Relaxed structures: BaSiO3

In BaSiO3, one O atom in 24 (site 2 of 3) was replaced by S or Se. All runs used one cell of 40 atoms, in which the atoms and the lattice relaxed.

BaSiO3 (P212121), relaxed in HSE06:
{"group": "P2_12_12_1", "cell": {"a": 4.581, "b": 5.627, "c": 12.558}, "sites": [["Ba", "4a", 0.2291, 0.185, 0.1422], ["O", "4a", 0.1716, 0.2774, 0.5425], ["O", "4a", 0.2407, 0.0799, 0.9063], ["O", "4a", 0.2491, 0.6219, 0.8324], ["Si", "4a", 0.1805, 0.8035, 0.927]]}

BaSiO3 (P212121), relaxed in r2SCAN+D3(BJ):
{"group": "P2_12_12_1", "cell": {"a": 4.573, "b": 5.597, "c": 12.384}, "sites": [["Ba", "4a", 0.2281, 0.8125, 0.8572], ["O", "4a", 0.1816, 0.7197, 0.4558], ["O", "4a", 0.2401, 0.9249, 0.0971], ["O", "4a", 0.2409, 0.3897, 0.1672], ["Si", "4a", 0.1731, 0.2008, 0.0737]]}

S substituting for O (site 2 of 3) in BaSiO3 (P212121), 1 in 24, relaxed in HSE06:
40
Lattice="-4.6338 5.7469 -0.0191 -4.6323 -5.7457 0.0065 4.6502 -0.0291 12.6712" pbc="T T T"
O -2.96 -1.904 0.481
O -7.681 -1.523 0.518
Si -1.361 -1.73 0.954
Si -6.137 -1.673 1.071
Ba -3.56 -4.525 1.747
O -5.689 2.674 1.747
O -5.925 -3.049 1.86
O -1.17 -0.438 1.882
O -5.806 -0.424 2.017
Ba -3.532 1.114 1.992
O -3.526 -3.552 4.209
Ba -1.039 -1.832 4.247
Ba -5.712 -1.85 4.305
O -3.499 2.323 4.318
O -3.355 -0.342 4.891
O 1.211 -0.387 5.176
Si -3.178 -4.562 5.398
Si -3.143 1.175 5.372
O -1.569 -4.313 5.762
O -1.55 1.414 5.78
O -3.867 1.421 6.843
O 0.752 1.659 6.842
Si -0.839 -4.159 7.234
Si -0.86 1.63 7.263
O -1.066 -2.693 7.849
O -1.191 3.056 7.919
Ba -3.407 -1.267 8.017
Ba 1.214 -1.103 8.058
O -5.813 0.413 8.251
O -1.142 0.412 8.269
Ba -1.117 -3.755 10.445
O 1.123 -2.249 10.502
O -3.244 -1.995 10.47
Ba -1.516 1.856 10.493
S 1.074 0.627 11.536
O -3.65 0.454 11.551
Si -3.739 -1.148 11.735
Si 0.857 -1.406 11.836
O -0.655 4.1 12.098
O -0.68 -1.737 12.294

S substituting for O (site 2 of 3) in BaSiO3 (P212121), 1 in 24, relaxed in PBEsol:
40
Lattice="-4.6013 5.6886 -0.0162 -4.5992 -5.6868 0.004 4.6169 -0.0235 12.5576" pbc="T T T"
O -2.993 -1.887 0.516
O -7.686 -1.537 0.546
Si -1.372 -1.71 0.959
Si -6.116 -1.655 1.071
Ba -3.535 -4.479 1.733
O -5.662 2.626 1.755
O -5.868 -3.037 1.857
O -1.169 -0.409 1.887
O -5.793 -0.391 2.018
Ba -3.51 1.098 1.986
O -3.483 -3.47 4.164
Ba -1.038 -1.804 4.219
Ba -5.669 -1.814 4.277
O -3.451 2.345 4.274
O -3.346 -0.346 4.814
O 1.194 -0.401 5.11
Si -3.137 -4.514 5.336
Si -3.1 1.169 5.312
O -1.503 -4.3 5.67
O -1.482 1.367 5.692
O -3.783 1.418 6.813
O 0.8 1.645 6.815
Si -0.81 -4.124 7.169
Si -0.834 1.603 7.204
O -1.06 -2.647 7.772
O -1.184 3.042 7.845
Ba -3.382 -1.258 7.932
Ba 1.211 -1.096 7.968
O -5.748 0.38 8.192
O -1.124 0.381 8.216
Ba -1.101 -3.715 10.345
O 1.111 -2.213 10.386
O -3.236 -2.005 10.356
Ba -1.512 1.838 10.403
O -3.621 0.47 11.439
S 1.07 0.674 11.447
Si -3.734 -1.142 11.621
Si 0.832 -1.36 11.725
O -0.708 4.07 11.962
O -0.731 -1.682 12.147

S substituting for O (site 2 of 3) in BaSiO3 (P212121), 1 in 24, relaxed in r2SCAN:
40
Lattice="-4.6389 5.7323 -0.0161 -4.6391 -5.7324 0.0017 4.6587 -0.02 12.5919" pbc="T T T"
O -2.994 -1.905 0.49
O -7.719 -1.571 0.528
Si -1.389 -1.727 0.954
Si -6.161 -1.675 1.068
O -5.715 2.66 1.745
Ba -3.569 -4.522 1.758
O -5.915 -3.047 1.855
O -1.193 -0.427 1.872
O -5.844 -0.408 1.997
Ba -3.543 1.122 1.992
O -3.498 -3.467 4.206
Ba -1.051 -1.798 4.247
Ba -5.719 -1.801 4.307
O -3.475 2.376 4.31
O -3.377 -0.304 4.821
O 1.2 -0.356 5.08
Si -3.125 1.197 5.333
Si -3.162 -4.531 5.351
O -1.538 -4.345 5.704
O -1.518 1.375 5.724
O -3.838 1.432 6.814
O 0.785 1.639 6.817
Si -0.816 -4.155 7.178
Si -0.839 1.616 7.212
O -1.067 -2.68 7.764
O -1.185 3.056 7.832
Ba -3.407 -1.263 7.953
Ba 1.224 -1.105 7.997
O -5.79 0.401 8.2
O -1.131 0.405 8.224
Ba -1.112 -3.755 10.388
O 1.115 -2.245 10.43
O -3.267 -2.014 10.4
Ba -1.521 1.847 10.451
O -3.648 0.442 11.488
S 1.082 0.634 11.455
Si -3.758 -1.163 11.665
Si 0.841 -1.393 11.759
O -0.681 4.099 12.019
O -0.706 -1.705 12.201

S substituting for O (site 2 of 3) in BaSiO3 (P212121), 1 in 24, relaxed in r2SCAN+D3(BJ):
40
Lattice="-4.623 5.7054 -0.0129 -4.6248 -5.7068 -0.0013 4.6435 -0.0125 12.4995" pbc="T T T"
O -3.009 -1.892 0.5
O -7.716 -1.585 0.536
Si -1.402 -1.717 0.952
Si -6.153 -1.668 1.061
O -5.708 2.642 1.739
Ba -3.563 -4.507 1.758
O -5.888 -3.038 1.842
O -1.198 -0.418 1.866
O -5.84 -0.398 1.986
Ba -3.537 1.121 1.982
O -3.471 -3.413 4.183
Ba -1.051 -1.774 4.228
Ba -5.699 -1.773 4.288
O -3.448 2.392 4.287
O -3.374 -0.292 4.769
O 1.192 -0.343 5.008
Si -3.139 -4.503 5.302
Si -3.102 1.2 5.291
O -1.51 -4.35 5.645
O -1.489 1.346 5.669
O -3.801 1.432 6.778
O 0.805 1.621 6.782
Si -0.799 -4.139 7.121
Si -0.822 1.601 7.16
O -1.063 -2.662 7.689
O -1.175 3.046 7.759
Ba -3.393 -1.259 7.885
Ba 1.227 -1.104 7.931
O -5.756 0.392 8.147
O -1.12 0.396 8.175
Ba -1.105 -3.741 10.316
O 1.107 -2.229 10.347
O -3.267 -2.013 10.318
Ba -1.523 1.833 10.385
O -3.639 0.444 11.408
S 1.079 0.649 11.367
Si -3.759 -1.16 11.58
Si 0.825 -1.371 11.67
O -0.703 4.091 11.924
O -0.728 -1.669 12.096

Se substituting for O (site 2 of 3) in BaSiO3 (P212121), 1 in 24, relaxed in HSE06:
40
Lattice="-4.6429 5.7628 -0.0287 -4.6576 -5.7748 0.0094 4.6766 -0.0364 12.7285" pbc="T T T"
O -2.916 -1.996 0.456
O -7.679 -1.466 0.506
Si -1.324 -1.774 0.948
Si -6.164 -1.703 1.102
Ba -3.597 -4.552 1.75
O -5.658 2.672 1.772
O -6.01 -3.072 1.917
O -1.164 -0.462 1.857
O -5.801 -0.458 2.043
Ba -3.54 1.07 2.087
O -3.554 -3.576 4.222
Ba -1.041 -1.842 4.25
Ba -5.754 -1.87 4.328
O -3.518 2.353 4.377
O -3.346 -0.321 4.856
O 1.211 -0.376 5.204
Si -3.202 -4.58 5.417
Si -3.151 1.178 5.397
O -1.591 -4.33 5.778
O -1.561 1.426 5.808
O -3.891 1.361 6.866
O 0.749 1.68 6.856
Si -0.855 -4.189 7.249
Si -0.862 1.636 7.286
O -1.057 -2.715 7.855
Ba -3.42 -1.298 8.045
O -1.198 3.055 7.956
Ba 1.215 -1.087 8.09
O -5.859 0.408 8.259
O -1.142 0.407 8.278
Ba -1.101 -3.746 10.445
O 1.116 -2.261 10.541
O -3.177 -1.944 10.507
Ba -1.598 1.825 10.497
O -3.706 0.461 11.599
Se 1.068 0.689 11.623
Si -3.73 -1.146 11.78
Si 0.874 -1.48 11.917
O -0.594 4.055 12.14
O -0.638 -1.851 12.408

Se substituting for O (site 2 of 3) in BaSiO3 (P212121), 1 in 24, relaxed in PBEsol:
40
Lattice="-4.6096 5.6996 -0.0272 -4.6227 -5.7102 0.0082 4.6422 -0.034 12.6191" pbc="T T T"
O -2.953 -1.973 0.493
O -7.688 -1.489 0.537
Si -1.338 -1.754 0.953
Si -6.141 -1.684 1.101
Ba -3.565 -4.504 1.742
O -5.635 2.618 1.779
O -5.94 -3.059 1.915
O -1.163 -0.434 1.864
O -5.793 -0.421 2.042
Ba -3.515 1.053 2.078
O -3.508 -3.489 4.182
Ba -1.039 -1.814 4.224
Ba -5.705 -1.831 4.303
O -3.465 2.369 4.331
O -3.341 -0.33 4.787
O 1.194 -0.394 5.138
Si -3.105 1.169 5.339
Si -3.159 -4.529 5.358
O -1.523 -4.315 5.689
O -1.49 1.372 5.72
O -3.803 1.363 6.839
O 0.798 1.659 6.833
Si -0.823 -4.151 7.186
Si -0.836 1.604 7.228
O -1.052 -2.666 7.781
O -1.192 3.037 7.881
Ba -3.397 -1.291 7.961
Ba 1.212 -1.084 8.001
O -5.787 0.371 8.201
O -1.126 0.372 8.229
Ba -1.081 -3.704 10.347
O 1.106 -2.216 10.427
O -3.166 -1.953 10.397
Ba -1.597 1.802 10.41
O -3.677 0.474 11.497
Se 1.063 0.745 11.539
Si -3.727 -1.145 11.672
Si 0.849 -1.426 11.81
O -0.652 4.011 12.005
O -0.692 -1.791 12.26

Se substituting for O (site 2 of 3) in BaSiO3 (P212121), 1 in 24, relaxed in r2SCAN:
40
Lattice="-4.6462 5.7434 -0.0269 -4.6616 -5.7559 0.0062 4.6823 -0.0307 12.6597" pbc="T T T"
O -2.95 -1.991 0.464
O -7.716 -1.52 0.521
Si -1.352 -1.77 0.948
Si -6.183 -1.702 1.1
Ba -3.598 -4.545 1.764
O -1.186 -0.452 1.848
O -5.687 2.654 1.771
O -5.988 -3.066 1.917
O -5.837 -0.436 2.023
Ba -3.547 1.081 2.08
O -3.521 -3.49 4.225
Ba -5.753 -1.82 4.335
Ba -1.054 -1.811 4.253
O -3.492 2.393 4.369
O -3.373 -0.295 4.813
O 1.199 -0.352 5.113
Si -3.183 -4.549 5.375
Si -3.132 1.196 5.366
O -1.557 -4.362 5.726
O -1.526 1.383 5.755
O -3.857 1.386 6.845
O 0.782 1.654 6.837
Si -0.83 -4.182 7.199
Si -0.84 1.615 7.24
O -1.065 -2.701 7.779
O -1.192 3.048 7.876
Ba -3.424 -1.295 7.98
Ba 1.223 -1.097 8.03
O -5.828 0.39 8.211
O -1.131 0.393 8.238
Ba -1.098 -3.74 10.391
O -3.191 -1.949 10.446
O 1.108 -2.249 10.475
Ba -1.609 1.808 10.459
O -3.71 0.452 11.562
Se 1.073 0.701 11.552
Si -3.749 -1.16 11.725
Si 0.858 -1.462 11.85
O -0.622 4.039 12.068
O -0.666 -1.816 12.324

Se substituting for O (site 2 of 3) in BaSiO3 (P212121), 1 in 24, relaxed in r2SCAN+D3(BJ):
40
Lattice="-4.6304 5.7142 -0.023 -4.6474 -5.7281 0.0028 4.6668 -0.0221 12.5694" pbc="T T T"
O -2.968 -1.975 0.475
O -7.717 -1.541 0.531
Si -1.367 -1.761 0.946
Si -6.174 -1.694 1.093
Ba -3.59 -4.528 1.768
O -1.192 -0.443 1.841
O -5.684 2.633 1.767
O -5.955 -3.056 1.905
O -5.836 -0.423 2.01
Ba -3.54 1.084 2.067
O -3.492 -3.43 4.206
Ba -1.055 -1.786 4.234
Ba -5.73 -1.788 4.316
O -3.466 2.407 4.346
O -3.369 -0.284 4.771
O 1.189 -0.338 5.036
Si -3.16 -4.518 5.326
Si -3.108 1.199 5.327
O -1.528 -4.369 5.667
O -1.496 1.357 5.701
O -3.82 1.39 6.812
O 0.804 1.632 6.803
Si -0.814 -4.165 7.142
Si -0.822 1.599 7.189
O -1.064 -2.681 7.703
O -1.18 3.036 7.807
Ba -3.411 -1.29 7.913
Ba 1.227 -1.097 7.963
O -5.793 0.379 8.159
O -1.121 0.382 8.189
Ba -1.091 -3.72 10.317
O 1.102 -2.227 10.393
O -3.189 -1.94 10.367
Ba -1.615 1.788 10.395
O -3.704 0.456 11.492
Se 1.071 0.722 11.464
Si -3.752 -1.156 11.644
Si 0.843 -1.435 11.761
O -0.645 4.026 11.976
O -0.689 -1.776 12.218
